Relaxed structures: SrCaSi

Films of SrCaSi were cut with (001) or (100) faces. Each has the bulk's composition, and bare surfaces. The in-plane lattice was held at the bulk's, and all atoms relaxed.

The (001) surface of SrCaSi (Pnma), 9.1 Å film, relaxed in PBE (VASP):
12
Lattice="8.0975 0 0 0 4.9388 0 0 0 20.825" pbc="T T F"
Sr 7.822 1.235 6.576
Ca 3.09 3.704 7.346
Si 6.057 3.704 7.426
Si 2.116 1.235 8.885
Ca 5.208 1.235 8.873
Sr 0 3.704 9.74
Sr 4.048 3.704 11.085
Si 6.165 1.235 11.94
Ca 1.159 1.235 11.952
Si 2.009 3.704 13.399
Ca 7.138 3.704 13.479
Sr 3.773 1.235 14.249

The (100) surface of SrCaSi (Pnma), 8.1 Å film, relaxed in PBE (VASP):
12
Lattice="4.9388 0 0 0 9.1342 0 0 0 20.7315" pbc="T T F"
Sr 1.235 2.837 6.798
Ca 1.235 8.24 7.34
Si 3.704 1.024 8.003
Si 1.235 5.565 8.589
Ca 3.704 4.014 9.146
Sr 3.704 7.51 10.083
Sr 1.235 1.624 10.648
Ca 1.235 5.12 11.585
Si 3.704 3.569 12.143
Si 1.235 8.111 12.728
Ca 3.704 0.894 13.392
Sr 3.704 6.297 13.933
